Relaxed structures: InGaAs2

A uniaxial stress strained InGaAs2 along [010]. Positive strain is tensile. Indices refer to the conventional cell of the ordered crystal (Cm). On the cubic axes of the simpler crystal in which Ga and In aren't told apart, [010] is of the type <110>. The atoms and the rest of the lattice relaxed, so that the only stress is the imposed one.

InGaAs2 (Cm), relaxed in PBEsol (Quantum ESPRESSO):
{"group": "Cm", "cell": {"a": 13.756, "b": 4.148, "c": 7.213, "beta": 99.89}, "sites": [["As", "2a", 0.009, 0.5, 0.5173], ["As", "2a", 0.2462, 0, 0.7631], ["As", "2a", 0.2538, 0.5, 0.2366], ["As", "2a", 0.4912, 0.5, 0.9813], ["Ga", "2a", 0.0644, 0, 0.6932], ["Ga", "2a", 0.3099, 0.5, 0.9323], ["In", "2a", 0.0604, 0.5, 0.1826], ["In", "2a", 0.3151, 0, 0.4438]]}

InGaAs2 (Cm), relaxed in LDA (CP2K):
{"group": "Cm", "cell": {"a": 13.659, "b": 4.119, "c": 7.163, "beta": 99.89}, "sites": [["As", "2a", 0.0089, 0.5, 0.5179], ["As", "2a", 0.2461, 0, 0.7629], ["As", "2a", 0.2539, 0.5, 0.2359], ["As", "2a", 0.4913, 0.5, 0.9816], ["Ga", "2a", 0.0644, 0, 0.6935], ["Ga", "2a", 0.3099, 0.5, 0.9317], ["In", "2a", 0.0604, 0.5, 0.1831], ["In", "2a", 0.315, 0, 0.4433]]}

InGaAs2 (Cm), -0.8% uniaxial strain along [010], relaxed in PBEsol (Quantum ESPRESSO):
{"group": "Cm", "cell": {"a": 13.769, "b": 4.115, "c": 7.233, "beta": 99.71}, "sites": [["As", "2a", 0.0088, 0.5, 0.5167], ["As", "2a", 0.246, 0, 0.7626], ["As", "2a", 0.2537, 0.5, 0.236], ["As", "2a", 0.4911, 0.5, 0.9809], ["Ga", "2a", 0.0645, 0, 0.6935], ["Ga", "2a", 0.31, 0.5, 0.9326], ["In", "2a", 0.0607, 0.5, 0.1832], ["In", "2a", 0.3152, 0, 0.4444]]}

InGaAs2 (Cm), -0.8% uniaxial strain along [010], relaxed in LDA (CP2K):
{"group": "Cm", "cell": {"a": 13.672, "b": 4.086, "c": 7.182, "beta": 99.72}, "sites": [["As", "2a", 0.0088, 0.5, 0.5173], ["As", "2a", 0.2459, 0, 0.7625], ["As", "2a", 0.2538, 0.5, 0.2354], ["As", "2a", 0.4911, 0.5, 0.9811], ["Ga", "2a", 0.0645, 0, 0.6939], ["Ga", "2a", 0.3101, 0.5, 0.9321], ["In", "2a", 0.0606, 0.5, 0.1837], ["In", "2a", 0.3151, 0, 0.444]]}

InGaAs2 (Cm), +0.8% uniaxial strain along [010], relaxed in PBEsol (Quantum ESPRESSO):
{"group": "Cm", "cell": {"a": 13.743, "b": 4.181, "c": 7.193, "beta": 100.08}, "sites": [["As", "2a", 0.0091, 0.5, 0.5178], ["As", "2a", 0.2464, 0, 0.7635], ["As", "2a", 0.254, 0.5, 0.2371], ["As", "2a", 0.4914, 0.5, 0.9818], ["Ga", "2a", 0.0643, 0, 0.6927], ["Ga", "2a", 0.3097, 0.5, 0.9319], ["In", "2a", 0.0602, 0.5, 0.1821], ["In", "2a", 0.3149, 0, 0.4432]]}

InGaAs2 (Cm), +0.8% uniaxial strain along [010], relaxed in LDA (CP2K):
{"group": "Cm", "cell": {"a": 13.646, "b": 4.152, "c": 7.143, "beta": 100.07}, "sites": [["As", "2a", 0.0091, 0.5, 0.5184], ["As", "2a", 0.2463, 0, 0.7633], ["As", "2a", 0.254, 0.5, 0.2365], ["As", "2a", 0.4914, 0.5, 0.9821], ["Ga", "2a", 0.0644, 0, 0.6931], ["Ga", "2a", 0.3098, 0.5, 0.9313], ["In", "2a", 0.0601, 0.5, 0.1826], ["In", "2a", 0.3148, 0, 0.4427]]}

InGaAs2 (Cm), +1.6% uniaxial strain along [010], relaxed in PBEsol (Quantum ESPRESSO):
{"group": "Cm", "cell": {"a": 13.731, "b": 4.214, "c": 7.173, "beta": 100.27}, "sites": [["As", "2a", 0.0083, 0, 0.0179], ["As", "2a", 0.2459, 0, 0.7622], ["As", "2a", 0.2535, 0.5, 0.2359], ["As", "2a", 0.4908, 0, 0.4818], ["Ga", "2a", 0.1904, 0, 0.0683], ["Ga", "2a", 0.4358, 0.5, 0.308], ["In", "2a", 0.1854, 0.5, 0.5573], ["In", "2a", 0.4401, 0, 0.8186]]}

InGaAs2 (Cm), +1.6% uniaxial strain along [010], relaxed in PBE (VASP):
{"group": "Cm", "cell": {"a": 13.95, "b": 4.283, "c": 7.289, "beta": 100.24}, "sites": [["As", "2a", 0.0083, 0, 0.0174], ["As", "2a", 0.246, 0, 0.7623], ["As", "2a", 0.2534, 0.5, 0.2364], ["As", "2a", 0.4909, 0, 0.4819], ["Ga", "2a", 0.1904, 0, 0.0681], ["Ga", "2a", 0.4357, 0.5, 0.3075], ["In", "2a", 0.1853, 0.5, 0.558], ["In", "2a", 0.44, 0, 0.8185]]}

InGaAs2 (Cm), +1.6% uniaxial strain along [010], relaxed in LDA (CP2K):
{"group": "Cm", "cell": {"a": 13.633, "b": 4.185, "c": 7.122, "beta": 100.26}, "sites": [["As", "2a", 0.0084, 0, 0.0175], ["As", "2a", 0.2458, 0, 0.763], ["As", "2a", 0.2535, 0.5, 0.2363], ["As", "2a", 0.4907, 0, 0.4811], ["Ga", "2a", 0.1904, 0, 0.069], ["Ga", "2a", 0.4357, 0.5, 0.3073], ["In", "2a", 0.1854, 0.5, 0.5579], ["In", "2a", 0.4401, 0, 0.818]]}

InGaAs2 (Cm), +1.6% uniaxial strain along [010], other dimensions held, relaxed in PBEsol (Quantum ESPRESSO):
{"group": "Cm", "cell": {"a": 13.756, "b": 4.214, "c": 7.213, "beta": 99.89}, "sites": [["As", "2a", 0.0092, 0.5, 0.5182], ["As", "2a", 0.2465, 0, 0.7638], ["As", "2a", 0.2541, 0.5, 0.2376], ["As", "2a", 0.4917, 0.5, 0.9825], ["Ga", "2a", 0.0642, 0, 0.6923], ["Ga", "2a", 0.3096, 0.5, 0.9316], ["In", "2a", 0.0599, 0.5, 0.1816], ["In", "2a", 0.3147, 0, 0.4423]]}

InGaAs2 (Cm), +1.6% uniaxial strain along [010], other dimensions held, relaxed in LDA (CP2K):
{"group": "Cm", "cell": {"a": 13.659, "b": 4.185, "c": 7.163, "beta": 99.89}, "sites": [["As", "2a", 0.0092, 0.5, 0.5188], ["As", "2a", 0.2465, 0, 0.7636], ["As", "2a", 0.2541, 0.5, 0.237], ["As", "2a", 0.4916, 0.5, 0.9827], ["Ga", "2a", 0.0643, 0, 0.6928], ["Ga", "2a", 0.3097, 0.5, 0.9312], ["In", "2a", 0.0599, 0.5, 0.1821], ["In", "2a", 0.3146, 0, 0.4419]]}
